Relaxed structures: Ba2TiRuO6

One point defect at a time was put into Ba2TiRuO6: Ru-on-Ti antisite; Ru vacancy. The perfect cell has 40 atoms. Its lattice was held, and the atoms relaxed.

Ba2TiRuO6 (Fm-3m), relaxed in r2SCAN (VASP):
{"group": "Fm-3m", "cell": {"a": 7.993}, "sites": [["Ba", "8c", 0.25, 0.25, 0.25], ["O", "24e", 0, 0, 0.2483], ["Ru", "4b", 0, 0, 0.5], ["Ti", "4a", 0, 0, 0]]}

Ba2TiRuO6 (Fm-3m), relaxed in PBEsol (Quantum ESPRESSO):
{"group": "Fm-3m", "cell": {"a": 7.945}, "sites": [["Ba", "8c", 0.25, 0.25, 0.25], ["O", "24e", 0, 0, 0.2489], ["Ru", "4b", 0, 0, 0.5], ["Ti", "4a", 0, 0, 0]]}

Ba2TiRuO6 (Fm-3m), relaxed in vdW-DF3-opt1 (Quantum ESPRESSO):
{"group": "Fm-3m", "cell": {"a": 7.972}, "sites": [["Ba", "8c", 0.25, 0.25, 0.25], ["O", "24e", 0, 0, 0.2485], ["Ru", "4b", 0, 0, 0.5], ["Ti", "4a", 0, 0, 0]]}

A neutral Ru-on-Ti antisite in Ba2TiRuO6 (Fm-3m), 40-atom cell, relaxed in r2SCAN (VASP):
{"group": "Pm-3m", "cell": {"a": 7.993}, "sites": [["Ba", "8g", 0.2509, 0.2509, 0.2509], ["O", "6e", 0, 0, 0.2506], ["O", "6f", 0.2485, 0.5, 0.5], ["O", "12h", 0, 0.2528, 0.5], ["Ru", "1a", 0, 0, 0], ["Ru", "1b", 0.5, 0.5, 0.5], ["Ru", "3d", 0, 0, 0.5], ["Ti", "3c", 0, 0.5, 0.5]]}

A neutral Ru-on-Ti antisite in Ba2TiRuO6 (Fm-3m), 40-atom cell, relaxed in PBEsol (Quantum ESPRESSO):
{"group": "Pm-3m", "cell": {"a": 7.945}, "sites": [["Ba", "8g", 0.251, 0.251, 0.251], ["O", "6e", 0, 0, 0.2505], ["O", "6f", 0.2488, 0.5, 0.5], ["O", "12h", 0, 0.252, 0.5], ["Ru", "1a", 0, 0, 0], ["Ru", "1b", 0.5, 0.5, 0.5], ["Ru", "3d", 0, 0, 0.5], ["Ti", "3c", 0, 0.5, 0.5]]}

A neutral Ru-on-Ti antisite in Ba2TiRuO6 (Fm-3m), 40-atom cell, relaxed in vdW-DF3-opt1 (Quantum ESPRESSO):
{"group": "Pm-3m", "cell": {"a": 7.972}, "sites": [["Ba", "8g", 0.251, 0.251, 0.251], ["O", "6e", 0, 0, 0.2505], ["O", "6f", 0.2485, 0.5, 0.5], ["O", "12h", 0, 0.2524, 0.5], ["Ru", "1a", 0, 0, 0], ["Ru", "1b", 0.5, 0.5, 0.5], ["Ru", "3d", 0, 0, 0.5], ["Ti", "3c", 0, 0.5, 0.5]]}

A neutral Ru vacancy in Ba2TiRuO6 (Fm-3m), 40-atom cell, relaxed in r2SCAN (VASP):
{"group": "Pm-3m", "cell": {"a": 7.993}, "sites": [["Ba", "8g", 0.2607, 0.2607, 0.2607], ["O", "6e", 0, 0, 0.2495], ["O", "6f", 0.2276, 0.5, 0.5], ["O", "12h", 0, 0.2426, 0.5], ["Ru", "3d", 0, 0, 0.5], ["Ti", "1a", 0, 0, 0], ["Ti", "3c", 0, 0.5, 0.5]]}

A neutral Ru vacancy in Ba2TiRuO6 (Fm-3m), 40-atom cell, relaxed in PBEsol (Quantum ESPRESSO):
{"group": "Pm-3m", "cell": {"a": 7.945}, "sites": [["Ba", "8g", 0.2608, 0.2608, 0.2608], ["O", "6e", 0, 0, 0.2502], ["O", "6f", 0.2291, 0.5, 0.5], ["O", "12h", 0, 0.2433, 0.5], ["Ru", "3d", 0, 0, 0.5], ["Ti", "1a", 0, 0, 0], ["Ti", "3c", 0, 0.5, 0.5]]}

A neutral Ru vacancy in Ba2TiRuO6 (Fm-3m), 40-atom cell, relaxed in vdW-DF3-opt1 (Quantum ESPRESSO):
{"group": "Pm-3m", "cell": {"a": 7.972}, "sites": [["Ba", "8g", 0.2605, 0.2605, 0.2605], ["O", "6e", 0, 0, 0.2498], ["O", "6f", 0.2291, 0.5, 0.5], ["O", "12h", 0, 0.2437, 0.5], ["Ru", "3d", 0, 0, 0.5], ["Ti", "1a", 0, 0, 0], ["Ti", "3c", 0, 0.5, 0.5]]}
